Relaxed structures from a DFT study of interstitial N in As2Se3 (C2/m)

They can include metastable forms and reference structures, such as a clean host or a free molecule. Learned potentials proposed many of the starting structures, and made any amorphous part.

A periodic cell (20 As, 1 N and 30 Se atoms, charge -1), relaxed in r2SCAN+rVV10:
51
Lattice="-0.8078 0 9.4708 6.8407 -9.333 0.0162 6.8407 9.333 0.0162" pbc="T T T"
Se 4.978 -1.907 0.203
Se 4.972 1.914 0.203
Se 4.989 -5.634 0.335
Se 11.939 -0.005 0.292
Se 4.984 5.633 0.341
As 9.442 -3.728 1.228
As 9.443 3.732 1.221
As 2.674 -1.867 1.297
As 2.665 1.874 1.301
As 9.582 -0.003 1.423
Se 3.86 0.003 2.607
Se 7.249 0.001 2.726
Se 7.073 -3.713 2.761
Se 7.078 3.712 2.754
Se 7.232 -7.61 2.937
Se 7.228 7.601 2.937
Se 3.453 -3.716 3.184
Se 10.353 -1.885 3.224
Se 10.352 1.88 3.228
Se 3.448 3.717 3.184
As 8.068 -5.584 4.128
As 8.146 -1.884 4.137
As 8.146 1.882 4.135
As 8.071 5.579 4.123
N 3.155 -0.011 4.296
As 1.293 -0.01 4.585
As 4.404 -1.728 5.295
As 4.432 1.759 5.315
As 4.832 -5.571 5.401
As 11.584 0.007 5.418
As 4.825 5.577 5.4
Se 9.406 -3.693 6.236
Se 9.413 3.694 6.243
Se 9.371 -0.001 6.344
Se 2.298 1.974 6.45
Se 2.289 -1.974 6.454
Se 5.589 0.005 6.649
Se 5.666 -3.651 6.691
Se 5.67 3.647 6.692
Se 5.727 -7.459 6.806
Se 5.721 7.457 6.805
As 3.291 -3.8 8.127
As 3.278 3.797 8.133
As 10.188 -1.843 8.226
As 3.216 0.001 8.172
As 10.192 1.842 8.226
Se 7.747 -5.457 9.103
Se 7.75 5.454 9.103
Se 7.821 -1.797 9.241
Se 0.923 -0.002 9.173
Se 7.827 1.797 9.239

A periodic cell (20 As, 1 N and 30 Se atoms, charge -1), relaxed in r2SCAN+rVV10:
51
Lattice="-0.8078 0 9.4708 6.8407 -9.333 0.0162 6.8407 9.333 0.0162" pbc="T T T"
Se 5.067 -5.556 0.259
Se 5.067 -1.913 0.262
Se 11.963 0.031 0.372
Se 5.127 1.831 0.355
Se 5.062 5.601 0.464
As 2.726 -1.907 1.26
As 9.565 3.769 1.273
As 9.639 -3.731 1.384
As 9.398 0.027 1.38
As 2.554 1.839 1.369
Se 7.026 -7.64 2.409
Se 7.022 0.171 2.406
Se 6.954 -3.722 2.621
Se 7.083 3.789 2.645
Se 7.087 7.41 2.649
Se 3.49 -3.736 3.198
Se 10.21 -1.874 3.211
Se 3.369 0.036 3.245
Se 3.366 3.744 3.202
Se 10.207 1.822 3.257
As 1.069 0.025 3.926
As 7.906 1.839 3.936
As 8.061 5.597 4.038
As 7.966 -5.336 4.174
As 7.97 -2.113 4.176
N 8.393 -3.727 5.12
As 5.012 5.596 5.291
As 4.825 -5.627 5.387
As 4.821 -1.839 5.389
As 11.721 -0.018 5.405
As 4.88 1.882 5.388
Se 2.608 -1.82 6.263
Se 9.508 -0.053 6.342
Se 2.67 1.914 6.329
Se 9.453 3.686 6.279
Se 9.61 -3.739 6.439
Se 5.876 -7.483 6.701
Se 5.876 0.017 6.702
Se 5.928 3.759 6.664
Se 5.926 7.439 6.664
Se 5.674 -3.734 6.853
As 3.348 -3.731 8.058
As 3.439 0.019 8.196
As 10.28 1.846 8.212
As 10.267 -1.705 8.32
As 3.426 3.565 8.308
Se 1.11 -0.033 9.125
Se 7.951 1.899 9.135
Se 7.919 -5.658 9.156
Se 7.919 -1.82 9.152
Se 7.808 5.599 9.233

A periodic cell (40 As, 1 N and 60 Se atoms, charge -1), relaxed in r2SCAN+rVV10:
101
Lattice="-13.6814 0 -0.0324 -6.0329 9.333 -9.487 -6.0329 -9.333 -9.487" pbc="T T T"
Se -13.885 0.023 -18.606
As -16.271 0.027 -17.611
Se -11.92 1.674 -16.45
Se -11.885 -1.926 -16.241
Se -18.673 0.003 -16.248
Se -15.47 -1.867 -15.787
Se -22.366 0.017 -15.795
Se -15.44 1.873 -15.795
As -10.985 0.035 -14.956
As -10.903 -3.73 -14.861
As -17.677 1.885 -14.863
As -17.686 -1.879 -14.825
As -10.932 3.984 -14.789
As -14.144 -3.738 -13.575
As -20.988 -1.866 -13.623
As -14.095 -0.013 -13.558
As -20.959 1.867 -13.611
As -14.096 3.731 -13.547
Se -16.384 -3.732 -12.695
Se -16.348 3.727 -12.695
Se -9.53 -5.618 -12.615
Se -9.519 -1.846 -12.612
Se -16.334 0.009 -12.643
Se -9.496 1.905 -12.604
Se -9.377 5.589 -12.504
Se -19.977 -3.743 -12.261
Se -19.951 0.006 -12.26
Se -19.891 3.735 -12.28
Se -13.122 -5.586 -12.202
Se -13.117 -1.884 -12.207
Se -13.094 1.862 -12.21
Se -13.201 5.594 -12.074
As -8.759 -7.451 -10.796
As -8.734 -3.745 -10.8
As -8.751 -0.04 -10.79
As -15.563 1.827 -10.752
As -15.603 5.601 -10.813
As -15.612 -5.645 -10.743
As -15.608 -1.835 -10.745
As -8.693 3.571 -10.67
As -8.688 7.614 -10.662
Se -11.085 -7.459 -9.791
Se -17.955 -5.638 -9.824
Se -11.075 -3.739 -9.795
Se -17.951 -1.836 -9.828
Se -11.078 -0.02 -9.797
Se -17.915 1.89 -9.838
Se -11.041 3.707 -9.803
Se -17.969 5.599 -9.772
Se -11.046 7.491 -9.794
Se -14.719 -7.466 -9.185
Se -7.867 -5.599 -9.167
Se -7.867 -1.877 -9.168
Se -14.717 0.002 -9.183
Se -14.719 3.759 -9.168
Se -14.718 7.445 -9.171
Se -14.739 -3.731 -9.129
Se -7.847 1.849 -9.106
Se -7.873 5.612 -9.054
As -10.2 -5.585 -8.169
As -17.053 -3.733 -8.157
As -10.201 -1.885 -8.171
As -17.07 3.748 -8.199
As -10.165 5.604 -8.152
As -17.067 7.458 -8.196
As -17.217 -7.479 -8.144
As -17.213 0.011 -8.144
As -10.231 1.841 -8.128
Se -5.889 0.186 -6.964
Se -5.939 -3.728 -6.875
Se -12.646 -5.603 -6.753
Se -12.645 -1.863 -6.757
Se -12.645 1.861 -6.76
Se -5.857 3.799 -6.753
Se -12.683 5.599 -6.683
Se -16.353 -5.592 -6.35
Se -9.416 -3.735 -6.319
Se -16.35 -1.88 -6.345
Se -9.411 -0.006 -6.311
Se -16.338 1.846 -6.307
Se -9.437 3.726 -6.301
Se -16.286 5.597 -6.298
As -4.963 1.837 -5.473
As -11.636 -3.73 -5.372
As -11.645 -0.01 -5.379
As -4.901 -2.111 -5.294
As -11.655 3.748 -5.34
N -4.488 -3.733 -4.4
As -14.8 -3.742 -4.174
As -8.057 -1.874 -4.054
As -14.942 -0.016 -4.129
As -8.061 1.869 -4.064
As -14.967 3.712 -4.137
Se -10.309 -1.858 -3.201
Se -10.303 1.859 -3.153
Se -3.475 -0.038 -3.122
Se -13.86 -1.88 -2.798
Se -13.93 1.849 -2.777
Se -7.061 -0.001 -2.707
As -9.535 0.029 -1.269
Se -11.885 -0.033 -0.349

A periodic cell (20 As, 1 N and 30 Se atoms, charge +1), relaxed in r2SCAN+rVV10:
51
Lattice="-0.8078 0 9.4708 6.8407 -9.333 0.0162 6.8407 9.333 0.0162" pbc="T T T"
Se 5.153 -1.844 0.205
Se 5.095 -5.659 0.348
Se 11.877 -0.04 0.309
Se 5.019 5.588 0.302
Se 4.96 1.898 0.443
As 2.825 -1.953 1.152
As 9.474 -3.679 1.343
As 9.547 0.015 1.323
As 9.622 3.695 1.333
As 2.71 1.827 1.424
Se 7.086 -3.616 2.678
Se 7.085 0.03 2.696
Se 7.1 3.768 2.688
Se 7.404 7.59 2.717
Se 6.969 -7.257 2.967
Se 3.502 -0.123 3.069
Se 10.293 -1.828 3.219
Se 3.437 3.754 3.19
Se 3.509 -3.762 3.264
Se 10.267 1.873 3.266
N 1.802 -0.647 3.685
As 8.051 -5.386 4.144
As 8.05 -1.79 4.096
As 8.016 1.898 4.076
As 8.095 5.563 4.069
As 0.769 0.495 4.713
As 4.757 1.81 5.217
As 4.744 -5.619 5.366
As 4.852 -1.879 5.384
As 4.774 5.57 5.401
As 11.568 -0.046 5.483
Se 2.396 1.803 6.106
Se 9.395 -3.74 6.305
Se 2.654 -1.906 6.407
Se 9.345 0.013 6.37
Se 9.389 3.735 6.36
Se 5.712 3.607 6.625
Se 5.824 -3.775 6.687
Se 5.781 0.09 6.655
Se 5.707 -7.468 6.818
Se 5.745 7.42 6.799
As 3.436 -3.775 8.11
As 10.162 -1.836 8.171
As 3.37 -0.079 8.177
As 10.18 1.874 8.217
As 3.288 3.789 8.328
Se 7.834 -5.524 9.232
Se 7.832 -1.821 9.217
Se 1.059 -0.103 9.165
Se 7.842 1.897 9.237
Se 7.929 5.561 9.151

A periodic cell (20 As, 1 N and 30 Se atoms, charge +1), relaxed in r2SCAN+rVV10:
51
Lattice="-0.8078 0 9.4708 6.8407 -9.333 0.0162 6.8407 9.333 0.0162" pbc="T T T"
Se 5.146 -1.964 0.247
Se 5.069 -5.578 0.268
Se 4.847 1.775 0.34
Se 11.92 0.029 0.397
Se 5.04 5.517 0.355
As 2.823 -1.887 1.102
As 9.549 3.71 1.245
As 9.546 0.01 1.291
As 9.561 -3.644 1.365
As 2.58 2.036 1.506
Se 7.095 0.033 2.619
Se 7.07 3.756 2.631
Se 7.057 7.466 2.661
Se 7.078 -3.672 2.811
Se 7.064 -7.338 2.862
Se 3.37 0.054 3.071
Se 3.479 -3.731 3.234
Se 10.28 -1.802 3.249
Se 10.24 1.859 3.273
Se 3.428 3.854 3.431
As 1.181 -0.032 4.039
As 7.973 1.907 4.028
As 8.027 5.646 4.017
As 8.036 -1.788 4.094
As 8.038 -5.49 4.28
As 4.64 -5.575 5.168
As 4.881 -1.878 5.35
As 11.73 -0.023 5.463
As 4.73 1.824 5.471
As 4.824 5.556 5.45
Se 2.638 -1.882 6.209
Se 9.368 3.687 6.316
Se 9.446 -3.662 6.387
Se 9.506 -0.021 6.386
Se 2.493 1.772 6.39
Se 5.766 -3.771 6.632
Se 5.774 -7.4 6.684
Se 5.76 -0.024 6.821
Se 5.736 3.655 6.811
Se 5.851 7.439 6.844
As 3.378 -3.88 8.053
As 10.305 -1.895 8.175
As 3.338 -0.203 8.19
As 10.302 1.816 8.163
As 3.276 3.676 8.262
N 1.708 -0.64 9.095
Se 7.887 5.493 9.116
Se 7.912 -1.846 9.222
Se 7.884 1.84 9.179
Se 7.791 -5.447 9.273
Se 0.496 0.67 9.252

A periodic cell (20 As, 1 N and 30 Se atoms, charge +1), relaxed in r2SCAN+rVV10:
51
Lattice="-0.8078 0 9.4708 6.8407 -9.333 0.0162 6.8407 9.333 0.0162" pbc="T T T"
N 8.494 -3.502 0.109
Se 4.921 -5.596 0.243
Se 4.97 -2.015 0.281
Se 11.704 0.066 0.319
Se 5.037 1.838 0.357
Se 4.895 5.66 0.367
As 2.617 -1.932 1.248
As 9.37 0.087 1.245
As 9.422 3.757 1.278
As 2.824 1.727 1.466
As 9.577 -3.92 1.603
Se 6.883 -0.08 2.68
Se 6.985 3.717 2.741
Se 7.044 7.472 2.752
Se 7.098 -7.418 2.9
Se 7.01 -3.91 3.016
Se 3.399 -3.779 3.105
Se 10.114 -1.961 3.081
Se 3.429 -0.011 3.136
Se 10.103 1.713 3.054
Se 3.622 3.582 3.548
As 7.877 1.802 4.031
As 7.882 -1.895 4.088
As 1.165 -0.042 4.121
As 8.059 5.577 4.112
As 8.116 -5.705 4.388
As 4.748 1.976 5.347
As 4.818 -5.628 5.396
As 5.099 5.653 5.4
As 4.887 -1.824 5.482
As 11.866 -0.009 5.504
Se 9.393 3.658 6.117
Se 9.652 -3.708 6.242
Se 2.601 -1.838 6.189
Se 9.545 -0.061 6.204
Se 2.569 1.846 6.408
Se 5.915 3.752 6.687
Se 5.709 -3.782 6.777
Se 5.794 -7.449 6.867
Se 5.835 -0.039 6.868
Se 5.984 7.517 6.853
As 3.271 -3.719 8.146
As 10.163 -1.797 8.053
As 10.094 1.879 8.147
As 3.357 3.908 8.136
As 3.416 0.063 8.191
Se 7.685 -1.912 8.619
Se 7.748 -5.212 8.797
Se 7.729 1.866 9.088
Se 1.037 0.099 9.236
Se 7.732 5.606 9.162

A periodic cell (40 As, 1 N and 60 Se atoms, charge +1), relaxed in r2SCAN+rVV10:
101
Lattice="-13.6814 0 -0.0324 -6.0329 9.333 -9.487 -6.0329 -9.333 -9.487" pbc="T T T"
Se -13.86 0.08 -18.633
As -16.204 0.028 -17.659
Se -11.826 -1.852 -16.252
Se -18.666 0.008 -16.274
Se -11.809 1.907 -16.06
Se -22.276 0.038 -15.883
Se -15.418 -1.851 -15.826
Se -15.441 1.885 -15.803
As -10.804 -3.746 -14.881
As -17.668 -1.851 -14.925
As -17.681 1.882 -14.895
As -10.853 -0.034 -14.834
As -10.764 3.655 -14.566
As -13.882 -3.721 -13.682
As -20.981 1.962 -13.66
As -20.851 -1.839 -13.589
As -13.997 0.032 -13.617
As -14.087 3.767 -13.593
Se -9.49 -5.626 -12.768
Se -16.135 -3.718 -12.755
Se -9.436 -1.861 -12.721
Se -16.265 0.006 -12.712
Se -16.322 3.76 -12.681
Se -9.466 1.813 -12.553
Se -9.458 5.635 -12.574
Se -12.975 -5.576 -12.298
Se -19.919 -3.771 -12.336
Se -12.937 -1.83 -12.314
Se -19.905 3.759 -12.272
Se -19.914 -0.054 -12.167
Se -13.089 1.891 -12.19
Se -13.125 5.632 -12.174
As -15.51 -5.452 -10.869
As -15.496 -1.816 -10.947
As -15.532 1.917 -10.851
As -8.723 -7.46 -10.785
As -8.72 -3.735 -10.78
As -8.607 -0.024 -10.803
As -15.53 5.64 -10.848
As -8.676 7.491 -10.755
As -8.682 3.743 -10.75
Se -17.959 -1.905 -10.376
Se -17.967 -5.217 -10.167
Se -17.913 1.9 -9.912
Se -11.054 -7.455 -9.799
Se -11.049 -3.73 -9.814
Se -11.022 -0.011 -9.8
Se -11.008 3.726 -9.807
Se -17.917 5.621 -9.849
Se -11.015 7.485 -9.799
N -18.022 -3.483 -9.411
Se -7.842 -5.604 -9.188
Se -14.766 -3.681 -9.16
Se -7.818 -1.96 -9.151
Se -14.753 0.034 -9.191
Se -7.802 1.817 -9.158
Se -14.688 3.76 -9.213
Se -14.678 7.48 -9.211
Se -14.671 -7.438 -9.138
Se -7.806 5.609 -9.137
As -17.079 0.109 -8.292
As -17.043 3.774 -8.263
As -17.032 7.429 -8.253
As -10.183 -5.582 -8.174
As -10.174 -1.846 -8.193
As -10.152 1.837 -8.201
As -10.144 5.617 -8.167
As -16.888 -7.568 -8.061
As -16.942 -3.903 -7.925
Se -12.639 -5.59 -6.777
Se -12.634 -1.857 -6.783
Se -12.623 1.882 -6.789
Se -5.807 3.715 -6.766
Se -12.614 5.607 -6.8
Se -5.895 -0.059 -6.719
Se -5.812 -3.851 -6.472
Se -16.335 -1.949 -6.462
Se -16.322 1.733 -6.488
Se -16.242 5.598 -6.423
Se -9.411 -3.733 -6.285
Se -9.403 -0.011 -6.32
Se -9.373 3.731 -6.335
Se -16.091 -5.729 -5.925
As -11.651 -3.711 -5.397
As -11.644 0.021 -5.415
As -4.857 1.829 -5.416
As -11.61 3.737 -5.427
As -4.845 -1.883 -5.327
As -14.903 3.716 -4.176
As -14.874 -3.714 -4.085
As -8.074 -1.825 -4.087
As -14.819 -0.025 -4.058
As -8.051 1.898 -4.12
Se -10.302 -1.814 -3.159
Se -3.396 -0.03 -3.179
Se -10.283 1.907 -3.192
Se -13.885 1.892 -2.752
Se -13.842 -1.835 -2.671
Se -7.064 0.043 -2.716
As -9.494 0.067 -1.316
Se -11.834 0.129 -0.281

A periodic cell (40 As, 1 N and 60 Se atoms, charge +3), relaxed in r2SCAN+rVV10:
101
Lattice="-13.6814 0 -0.0324 -6.0329 9.333 -9.487 -6.0329 -9.333 -9.487" pbc="T T T"
Se -13.846 0.034 -18.669
As -16.174 0.087 -17.688
Se -11.866 -1.853 -16.246
Se -18.655 -0.002 -16.193
Se -11.844 1.872 -16.239
Se -22.274 -0.017 -15.851
Se -15.434 1.951 -15.837
Se -15.372 -1.896 -15.633
As -10.882 -3.732 -14.877
As -10.824 -0.004 -14.896
As -17.666 1.907 -14.896
As -10.851 3.75 -14.878
As -17.692 -1.832 -14.78
As -14.299 -0.436 -13.901
As -14.157 -4.008 -13.588
As -20.96 -1.866 -13.603
As -20.857 1.891 -13.597
As -13.892 3.534 -13.09
Se -9.526 -5.614 -12.652
Se -9.525 -1.861 -12.693
Se -9.422 1.907 -12.712
Se -9.488 5.636 -12.656
Se -16.376 -3.764 -12.598
Se -16.264 0.063 -12.633
Se -16.218 3.73 -12.605
Se -13.149 -2.114 -12.448
Se -13.107 -5.737 -12.181
Se -19.987 -3.73 -12.218
Se -19.944 3.777 -12.182
Se -20.026 -0.003 -12.139
Se -12.491 0.994 -12.004
Se -13.057 5.667 -12.005
N -13.666 2.302 -11.615
As -8.787 0.063 -10.881
As -8.675 -7.46 -10.836
As -8.756 -3.751 -10.833
As -15.566 -1.91 -10.826
As -8.638 3.791 -10.822
As -8.687 7.523 -10.834
As -15.571 -5.65 -10.739
As -15.402 1.95 -10.667
As -15.583 5.657 -10.749
Se -11.321 0.205 -9.995
Se -17.878 -1.866 -9.85
Se -11.061 -7.53 -9.804
Se -17.908 -5.61 -9.79
Se -11.095 -3.738 -9.843
Se -17.937 1.863 -9.81
Se -11.048 3.814 -9.762
Se -17.934 5.616 -9.817
Se -11.032 7.499 -9.823
Se -7.879 -5.576 -9.193
Se -14.688 -3.722 -9.162
Se -7.898 -1.869 -9.191
Se -14.62 0.062 -9.204
Se -7.871 1.878 -9.187
Se -7.814 5.61 -9.208
Se -14.705 -7.486 -9.139
Se -14.731 3.749 -9.051
Se -14.707 7.473 -9.13
As -10.228 -5.633 -8.258
As -10.19 5.618 -8.33
As -17.059 -7.464 -8.168
As -17.02 -3.734 -8.187
As -10.148 -1.994 -8.171
As -17.059 0.042 -8.234
As -17.125 3.752 -8.187
As -17.048 7.488 -8.181
As -10.152 1.956 -8.13
Se -5.763 -0.008 -6.879
Se -12.701 -5.601 -6.791
Se -5.813 -3.73 -6.755
Se -5.854 3.741 -6.779
Se -12.729 -1.877 -6.715
Se -12.68 1.891 -6.708
Se -12.614 5.684 -6.688
Se -9.485 -3.645 -6.45
Se -9.429 3.641 -6.396
Se -16.255 -5.592 -6.343
Se -16.249 -1.846 -6.346
Se -9.425 -0.028 -6.295
Se -16.319 1.877 -6.332
Se -16.292 5.564 -6.343
As -11.747 -3.723 -5.435
As -4.81 -1.851 -5.424
As -11.647 0.004 -5.367
As -4.87 1.86 -5.421
As -11.649 3.732 -5.38
As -14.911 -3.693 -4.129
As -14.906 0.019 -4.139
As -8.078 1.757 -4.085
As -14.934 3.746 -4.126
As -8.022 -1.922 -4.014
Se -3.454 0.009 -3.156
Se -10.28 -1.924 -3.126
Se -10.315 1.837 -3.144
Se -13.905 -1.828 -2.761
Se -7.066 -0.041 -2.702
Se -13.939 1.894 -2.727
As -9.549 -0.003 -1.27
Se -11.882 0 -0.319

A periodic cell (20 As, 1 N and 30 Se atoms, charge +3), relaxed in r2SCAN+rVV10:
51
Lattice="-0.8078 0 9.4708 6.8407 -9.333 0.0162 6.8407 9.333 0.0162" pbc="T T T"
Se 4.999 -5.568 0.239
Se 4.934 -1.864 0.165
Se 8.306 -1.866 0.221
Se 4.997 1.837 0.238
Se 11.931 0.031 0.301
Se 5.091 5.57 0.29
As 2.588 -1.867 1.24
As 2.633 1.785 1.245
As 9.475 3.816 1.261
As 9.573 -3.895 1.479
As 9.574 0.162 1.479
N 7.248 -1.866 1.748
Se 7.063 7.467 2.602
Se 7.156 -7.448 2.773
Se 7.284 -3.545 2.826
Se 7.282 -0.188 2.824
Se 7.156 3.714 2.773
Se 3.453 -3.69 3.075
Se 3.453 -0.043 3.076
Se 3.601 3.673 3.133
Se 10.44 1.927 3.151
Se 10.556 -1.866 3.339
As 1.214 -0.054 3.999
As 8.054 5.654 4.014
As 8.329 -5.806 4.269
As 8.327 2.071 4.268
As 8.508 -1.867 4.56
As 4.735 -1.868 5.29
As 4.791 -5.562 5.357
As 11.639 0.025 5.368
As 4.796 1.829 5.353
As 4.798 5.575 5.352
Se 9.413 -3.765 6.226
Se 2.5 -1.867 6.238
Se 9.415 0.034 6.226
Se 2.475 1.851 6.169
Se 9.311 3.751 6.189
Se 5.732 -7.37 6.733
Se 5.719 -3.694 6.696
Se 5.718 -0.042 6.693
Se 5.734 3.638 6.73
Se 5.623 7.466 6.908
As 3.261 -3.686 8.09
As 3.258 -0.052 8.087
As 10.209 1.932 8.231
As 3.372 3.666 8.218
As 10.386 -1.868 8.332
Se 0.937 0.033 9.093
Se 7.779 5.565 9.109
Se 7.866 -5.551 9.263
Se 7.864 1.815 9.265

A periodic cell (40 As, 1 N and 60 Se atoms, charge +3), relaxed in r2SCAN+rVV10:
101
Lattice="-13.6814 0 -0.0324 -6.0329 9.333 -9.487 -6.0329 -9.333 -9.487" pbc="T T T"
Se -13.927 -0.045 -18.682
As -16.33 0.056 -17.643
Se -11.919 1.785 -16.434
Se -18.685 0.039 -16.257
Se -11.762 -1.841 -16.218
Se -15.472 1.906 -15.862
Se -15.469 -1.829 -15.759
Se -22.256 0.115 -15.823
As -10.805 0.05 -14.877
As -17.706 1.929 -14.917
As -10.797 -3.736 -14.839
As -17.694 -1.836 -14.817
As -14.168 -3.734 -13.776
As -20.984 -1.829 -13.673
As -14.121 0.038 -13.711
As -14.077 3.768 -13.59
As -20.91 1.963 -13.524
Se -9.076 5.597 -13.039
Se -16.379 -3.735 -12.787
Se -9.556 -5.669 -12.728
Se -9.542 -1.804 -12.72
Se -16.332 0.071 -12.733
Se -9.476 1.994 -12.605
Se -16.313 3.778 -12.639
Se -13.155 -5.61 -12.359
Se -13.15 -1.869 -12.36
Se -20.022 -3.747 -12.307
Se -19.971 0.039 -12.273
Se -13.107 1.886 -12.257
Se -13.035 5.599 -12.232
Se -19.754 3.667 -11.98
As -15.511 -5.632 -10.986
As -15.522 -1.842 -10.987
As -8.84 -7.546 -10.906
As -8.825 0.053 -10.907
As -15.483 1.916 -10.883
As -8.745 -3.75 -10.828
As -15.49 5.605 -10.769
As -8.696 3.74 -10.595
As -8.705 7.442 -10.585
Se -17.948 -1.826 -10.062
Se -17.943 -5.654 -10.044
Se -11.139 -7.522 -9.852
Se -11.122 -3.746 -9.881
Se -11.124 0.039 -9.875
Se -17.868 1.843 -9.826
Se -11.053 3.781 -9.76
Se -17.817 5.597 -9.745
Se -11.069 7.431 -9.735
Se -14.673 -7.413 -9.27
Se -7.921 -5.605 -9.251
Se -14.764 -3.727 -9.326
Se -7.928 -1.87 -9.256
Se -14.694 -0.04 -9.274
Se -7.894 1.913 -9.171
Se -14.624 3.716 -9.175
Se -14.611 7.499 -9.171
Se -7.841 5.606 -8.935
As -17.164 -3.728 -8.594
As -17.021 -7.452 -8.399
As -17.038 0.012 -8.409
As -10.235 -5.571 -8.266
As -10.246 -1.897 -8.275
As -10.294 1.817 -8.161
As -16.936 3.73 -8.149
As -10.232 5.604 -8.064
As -16.92 7.488 -8.13
Se -6.071 -3.736 -7.155
Se -5.926 0.08 -6.943
Se -12.731 -5.578 -6.799
Se -12.744 -1.884 -6.821
Se -12.673 1.842 -6.774
Se -5.746 3.715 -6.725
Se -12.647 5.604 -6.694
Se -16.479 -5.398 -6.351
Se -9.475 -3.734 -6.414
Se -9.469 -0.041 -6.386
Se -16.501 -2.06 -6.333
Se -16.244 1.73 -6.346
Se -9.447 3.684 -6.28
Se -16.194 5.587 -6.321
As -5.19 -5.582 -5.714
As -5.219 -1.877 -5.708
As -11.713 -3.721 -5.493
N -16.921 -3.731 -5.445
As -11.705 -0.045 -5.446
As -4.792 1.815 -5.399
As -11.672 3.708 -5.333
As -8.102 1.822 -4.225
As -14.963 3.671 -4.185
As -8.044 -1.91 -4.1
As -14.888 -0.116 -4.036
As -14.312 -3.74 -3.861
Se -10.31 1.803 -3.241
Se -10.28 -1.891 -3.142
Se -3.454 -0.131 -3.118
Se -7.072 -0.022 -2.776
Se -13.96 1.811 -2.774
Se -13.75 -1.812 -2.476
As -9.438 -0.049 -1.383
Se -11.814 0.028 -0.31

A periodic cell (40 As and 60 Se atoms), relaxed in r2SCAN+rVV10:
100
Lattice="-13.6814 0 -0.0324 -6.0329 9.333 -9.487 -6.0329 -9.333 -9.487" pbc="T T T"
Se -13.871 0.015 -18.649
As -16.215 0.018 -17.672
Se -18.669 0.004 -16.25
Se -11.836 1.875 -16.262
Se -11.822 -1.861 -16.237
Se -15.426 -1.856 -15.793
Se -22.277 0.016 -15.828
Se -15.447 1.887 -15.82
As -10.816 -3.73 -14.858
As -17.654 -1.858 -14.862
As -10.828 0.014 -14.877
As -17.683 1.88 -14.897
As -10.845 3.744 -14.9
As -14.114 -3.738 -13.635
As -20.946 -1.865 -13.631
As -14.098 0.004 -13.615
As -20.925 1.872 -13.605
As -14.082 3.737 -13.589
Se -9.497 -5.611 -12.672
Se -16.341 -3.732 -12.702
Se -9.495 -1.853 -12.674
Se -16.328 0.021 -12.683
Se -9.476 1.885 -12.652
Se -16.315 3.748 -12.661
Se -9.472 5.604 -12.639
Se -13.105 -5.608 -12.255
Se -19.946 -3.734 -12.259
Se -13.104 -1.866 -12.256
Se -19.934 0.001 -12.248
Se -13.087 1.872 -12.234
Se -19.923 3.739 -12.23
Se -13.08 5.601 -12.22
As -8.714 -7.484 -10.801
As -15.553 -5.616 -10.832
As -8.723 -3.738 -10.811
As -15.551 -1.86 -10.83
As -8.715 0.007 -10.802
As -15.543 1.875 -10.814
As -8.705 3.738 -10.781
As -15.543 5.598 -10.801
As -8.703 7.454 -10.778
Se -11.054 -7.488 -9.824
Se -17.896 -5.611 -9.848
Se -11.068 -3.737 -9.837
Se -17.895 -1.863 -9.849
Se -11.056 0.014 -9.828
Se -17.881 1.874 -9.83
Se -11.044 3.744 -9.801
Se -17.881 5.597 -9.822
Se -11.042 7.452 -9.8
Se -14.681 -7.449 -9.202
Se -7.855 -5.585 -9.181
Se -14.692 -3.729 -9.208
Se -7.858 -1.874 -9.181
Se -14.678 -0.013 -9.201
Se -7.841 1.856 -9.163
Se -14.67 3.728 -9.178
Se -7.829 5.601 -9.152
Se -14.67 7.478 -9.178
As -17.021 -7.45 -8.215
As -10.191 -5.587 -8.203
As -17.023 -3.728 -8.224
As -10.197 -1.87 -8.208
As -17.019 -0.008 -8.216
As -10.184 1.857 -8.186
As -17.01 3.731 -8.202
As -10.176 5.603 -8.175
As -17.01 7.478 -8.198
Se -12.661 -5.597 -6.785
Se -5.815 -3.731 -6.782
Se -12.664 -1.871 -6.787
Se -5.803 -0.005 -6.778
Se -12.642 1.864 -6.765
Se -5.791 3.732 -6.75
Se -12.623 5.602 -6.748
Se -16.256 -5.592 -6.36
Se -9.426 -3.733 -6.352
Se -16.258 -1.877 -6.362
Se -9.419 -0.024 -6.337
Se -16.246 1.846 -6.341
Se -9.399 3.715 -6.307
Se -16.236 5.598 -6.329
As -11.663 -3.73 -5.427
As -4.815 -1.869 -5.415
As -11.653 -0.009 -5.413
As -4.798 1.86 -5.392
As -11.627 3.73 -5.376
As -14.888 -3.736 -4.11
As -8.05 -1.876 -4.102
As -14.896 -0.011 -4.118
As -8.069 1.854 -4.128
As -14.915 3.725 -4.143
Se -10.284 -1.878 -3.175
Se -3.446 -0.014 -3.159
Se -10.3 1.848 -3.195
Se -13.903 1.863 -2.763
Se -13.891 -1.871 -2.744
Se -7.056 -0.008 -2.746
As -9.515 -0.018 -1.326
Se -11.853 -0.014 -0.339

A periodic cell (20 As, 1 N and 30 Se atoms, atomic moments summing to 0.7 μB), relaxed in r2SCAN+rVV10:
51
Lattice="-0.8078 0 9.4708 6.8407 -9.333 0.0162 6.8407 9.333 0.0162" pbc="T T T"
Se 5.006 -5.621 0.319
Se 5.184 -1.865 0.294
Se 5.18 1.875 0.29
Se 5 5.62 0.318
Se 11.767 -0.004 0.372
N 2.34 -0.001 0.471
As 9.532 -3.768 1.293
As 9.461 0.002 1.286
As 9.536 3.772 1.29
As 2.84 -1.679 1.387
As 2.83 1.682 1.385
Se 7.181 -7.496 2.767
Se 7.064 -3.826 2.759
Se 6.97 0.003 2.772
Se 7.065 3.831 2.754
Se 7.185 7.494 2.767
Se 10.209 -1.861 3.168
Se 10.209 1.863 3.171
Se 3.566 -3.75 3.284
Se 3.565 3.751 3.277
Se 3.533 0.001 3.388
As 8.131 -5.63 4.148
As 7.984 -1.894 4.077
As 7.979 1.893 4.072
As 8.127 5.631 4.145
As 1.249 0.001 4.174
As 4.633 5.61 5.249
As 4.638 -5.61 5.254
As 4.815 -2 5.353
As 11.61 0.001 5.382
As 4.815 1.998 5.355
Se 9.299 -3.735 6.332
Se 2.636 -1.888 6.306
Se 9.373 0.002 6.304
Se 2.633 1.888 6.3
Se 9.307 3.741 6.348
Se 5.734 -7.464 6.69
Se 5.768 -3.851 6.661
Se 5.759 3.854 6.665
Se 5.731 7.46 6.685
Se 5.739 0.003 6.853
As 3.334 -3.716 8.166
As 10.168 -1.886 8.154
As 3.676 -0.002 8.18
As 10.172 1.884 8.156
As 3.327 3.709 8.169
Se 0.399 -0.013 8.54
Se 7.901 -5.795 9.211
Se 7.837 -1.939 9.167
Se 7.84 1.943 9.166
Se 7.91 5.793 9.208
